Relaxed structures: In3AlN3P

In In3AlN3P, every In atom was replaced by As or Sb. Each began in the structure of In3AlN3P, and the atoms and the lattice relaxed within its symmetry.

In3AlN3P (P3m1), relaxed in SOGGA (VASP):
{"group": "P3m1", "cell": {"a": 3.531, "c": 11.926}, "sites": [["Al", "1a", 0, 0, 0.2665], ["In", "1a", 0, 0, 0.7208], ["In", "1c", "2/3", "1/3", 0.0451], ["In", "1c", "2/3", "1/3", 0.4811], ["N", "1a", 0, 0, 0.4229], ["N", "1c", "2/3", "1/3", 0.2267], ["N", "1c", "2/3", "1/3", 0.6626], ["P", "1a", 0, 0, 0.9344]]}

In3AlN3P (P3m1), relaxed in HISS+SOC (our DFT code):
{"group": "P3m1", "cell": {"a": 3.538, "c": 11.767}, "sites": [["Al", "1a", 0, 0, 0.2672], ["In", "1a", 0, 0, 0.7216], ["In", "1c", "2/3", "1/3", 0.0421], ["In", "1c", "2/3", "1/3", 0.4806], ["N", "1a", 0, 0, 0.4242], ["N", "1c", "2/3", "1/3", 0.2254], ["N", "1c", "2/3", "1/3", 0.663], ["P", "1a", 0, 0, 0.9359]]}

In3AlN3P (P3m1), relaxed in LDA (SIESTA):
{"group": "P3m1", "cell": {"a": 3.534, "c": 11.89}, "sites": [["Al", "1a", 0, 0, 0.2662], ["In", "1a", 0, 0, 0.7214], ["In", "1c", "2/3", "1/3", 0.0442], ["In", "1c", "2/3", "1/3", 0.4806], ["N", "1a", 0, 0, 0.4228], ["N", "1c", "2/3", "1/3", 0.2268], ["N", "1c", "2/3", "1/3", 0.6628], ["P", "1a", 0, 0, 0.9351]]}

As3AlN3P (P3m1), unstable to distortion according to a learned potential, relaxed in PBEsol (our DFT code):
{"group": "P3m1", "cell": {"a": 3.322, "c": 14.082}, "sites": [["Al", "1a", 0, 0, 0.3024], ["As", "1a", 0, 0, 0.6744], ["As", "1c", "2/3", "1/3", 0.025], ["As", "1c", "2/3", "1/3", 0.4701], ["N", "1a", 0, 0, 0.4504], ["N", "1c", "2/3", "1/3", 0.2947], ["N", "1c", "2/3", "1/3", 0.6132], ["P", "1a", 0, 0, 0.9297]]}

As3AlN3P (P3m1), unstable to distortion according to a learned potential, relaxed in SOGGA (VASP):
{"group": "P3m1", "cell": {"a": 3.315, "c": 13.832}, "sites": [["Al", "1a", 0, 0, 0.3], ["As", "1a", 0, 0, 0.6773], ["As", "1c", "2/3", "1/3", 0.0268], ["As", "1c", "2/3", "1/3", 0.4698], ["N", "1a", 0, 0, 0.4499], ["N", "1c", "2/3", "1/3", 0.2922], ["N", "1c", "2/3", "1/3", 0.6147], ["P", "1a", 0, 0, 0.9294]]}

As3AlN3P (P3m1), unstable to distortion according to a learned potential, relaxed in HSE06 (our DFT code):
{"group": "P3m1", "cell": {"a": 3.312, "c": 15.72}, "sites": [["Al", "1a", 0, 0, 0.3203], ["As", "1a", 0, 0, 0.6517], ["As", "1c", "2/3", "1/3", 0.0162], ["As", "1c", "2/3", "1/3", 0.4717], ["N", "1a", 0, 0, 0.4555], ["N", "1c", "2/3", "1/3", 0.3139], ["N", "1c", "2/3", "1/3", 0.5986], ["P", "1a", 0, 0, 0.932]]}

As3AlN3P (P3m1), unstable to distortion according to a learned potential, relaxed in HISS+SOC (our DFT code):
{"group": "P3m1", "cell": {"a": 3.291, "c": 15.478}, "sites": [["Al", "1a", 0, 0, 0.3198], ["As", "1a", 0, 0, 0.6551], ["As", "1c", "2/3", "1/3", 0.0111], ["As", "1c", "2/3", "1/3", 0.4743], ["N", "1a", 0, 0, 0.4578], ["N", "1c", "2/3", "1/3", 0.3141], ["N", "1c", "2/3", "1/3", 0.6012], ["P", "1a", 0, 0, 0.9267]]}

Sb3AlN3P (P3m1), unstable to distortion according to a learned potential, relaxed in r2SCAN (our DFT code):
{"group": "P3m1", "cell": {"a": 3.323, "c": 17.414}, "sites": [["Al", "1a", 0, 0, 0.2749], ["N", "1a", 0, 0, 0.392], ["N", "1c", "2/3", "1/3", 0.265], ["N", "1c", "2/3", "1/3", 0.6604], ["P", "1a", 0, 0, 0.9565], ["Sb", "1a", 0, 0, 0.7161], ["Sb", "1c", "2/3", "1/3", 0.0475], ["Sb", "1c", "2/3", "1/3", 0.4477]]}

Sb3AlN3P (P3m1), unstable to distortion according to a learned potential, relaxed in PBEsol (our DFT code):
{"group": "P3m1", "cell": {"a": 3.266, "c": 16.148}, "sites": [["Al", "1a", 0, 0, 0.2646], ["N", "1a", 0, 0, 0.39], ["N", "1c", "2/3", "1/3", 0.247], ["N", "1c", "2/3", "1/3", 0.6641], ["P", "1a", 0, 0, 0.9521], ["Sb", "1a", 0, 0, 0.7271], ["Sb", "1c", "2/3", "1/3", 0.0594], ["Sb", "1c", "2/3", "1/3", 0.4557]]}

Sb3AlN3P (P3m1), unstable to distortion according to a learned potential, relaxed in SOGGA (VASP) (doubtful: it relaxed to a cell whose proportions differ from the given one's by over 8%):
{"group": "P3m1", "cell": {"a": 3.238, "c": 15.661}, "sites": [["Al", "1a", 0, 0, 0.2618], ["N", "1a", 0, 0, 0.3892], ["N", "1c", "2/3", "1/3", 0.2396], ["N", "1c", "2/3", "1/3", 0.666], ["P", "1a", 0, 0, 0.9481], ["Sb", "1a", 0, 0, 0.7324], ["Sb", "1c", "2/3", "1/3", 0.063], ["Sb", "1c", "2/3", "1/3", 0.4598]]}

Sb3AlN3P (P3m1), unstable to distortion according to a learned potential, relaxed in HSE06 (our DFT code):
{"group": "P3m1", "cell": {"a": 3.327, "c": 18.154}, "sites": [["Al", "1a", 0, 0, 0.2781], ["N", "1a", 0, 0, 0.3904], ["N", "1c", "2/3", "1/3", 0.2704], ["N", "1c", "2/3", "1/3", 0.6623], ["P", "1a", 0, 0, 0.9593], ["Sb", "1a", 0, 0, 0.7141], ["Sb", "1c", "2/3", "1/3", 0.0446], ["Sb", "1c", "2/3", "1/3", 0.4407]]}

Sb3AlN3P (P3m1), unstable to distortion according to a learned potential, relaxed in HISS+SOC (our DFT code):
{"group": "P3m1", "cell": {"a": 3.314, "c": 17.983}, "sites": [["Al", "1a", 0, 0, 0.2767], ["N", "1a", 0, 0, 0.3904], ["N", "1c", "2/3", "1/3", 0.2703], ["N", "1c", "2/3", "1/3", 0.6657], ["P", "1a", 0, 0, 0.9587], ["Sb", "1a", 0, 0, 0.716], ["Sb", "1c", "2/3", "1/3", 0.0435], ["Sb", "1c", "2/3", "1/3", 0.4386]]}

Sb3AlN3P (P3m1), unstable to distortion according to a learned potential, relaxed in LDA (SIESTA) (doubtful: it relaxed to a cell whose proportions differ from the given one's by over 8%):
{"group": "P3m1", "cell": {"a": 3.269, "c": 15.309}, "sites": [["Al", "1a", 0, 0, 0.2645], ["N", "1a", 0, 0, 0.3935], ["N", "1c", "2/3", "1/3", 0.2425], ["N", "1c", "2/3", "1/3", 0.6577], ["P", "1a", 0, 0, 0.9438], ["Sb", "1a", 0, 0, 0.7286], ["Sb", "1c", "2/3", "1/3", 0.062], ["Sb", "1c", "2/3", "1/3", 0.4675]]}

Sb3AlN3P (P3m1), held on the lattice of In3AlN3P, relaxed in SOGGA (VASP):
{"group": "P3m1", "cell": {"a": 3.531, "c": 11.926}, "sites": [["Al", "1a", 0, 0, 0.2665], ["N", "1a", 0, 0, 0.4328], ["N", "1c", "2/3", "1/3", 0.2737], ["N", "1c", "2/3", "1/3", 0.6355], ["P", "1a", 0, 0, 0.924], ["Sb", "1a", 0, 0, 0.7127], ["Sb", "1c", "2/3", "1/3", 0.0528], ["Sb", "1c", "2/3", "1/3", 0.462]]}

Sb3AlN3P (P3m1), held on the lattice of In3AlN3P, relaxed in HSE06 (our DFT code):
{"group": "P3m1", "cell": {"a": 3.555, "c": 11.883}, "sites": [["Al", "1a", 0, 0, 0.2703], ["N", "1a", 0, 0, 0.4357], ["N", "1c", "2/3", "1/3", 0.2778], ["N", "1c", "2/3", "1/3", 0.6318], ["P", "1a", 0, 0, 0.9238], ["Sb", "1a", 0, 0, 0.7104], ["Sb", "1c", "2/3", "1/3", 0.0485], ["Sb", "1c", "2/3", "1/3", 0.4616]]}

Sb3AlN3P (P3m1), held on the lattice of In3AlN3P, relaxed in HISS+SOC (our DFT code):
{"group": "P3m1", "cell": {"a": 3.539, "c": 11.765}, "sites": [["Al", "1a", 0, 0, 0.2695], ["N", "1a", 0, 0, 0.4358], ["N", "1c", "2/3", "1/3", 0.2816], ["N", "1c", "2/3", "1/3", 0.6278], ["P", "1a", 0, 0, 0.9248], ["Sb", "1a", 0, 0, 0.7113], ["Sb", "1c", "2/3", "1/3", 0.0482], ["Sb", "1c", "2/3", "1/3", 0.4609]]}
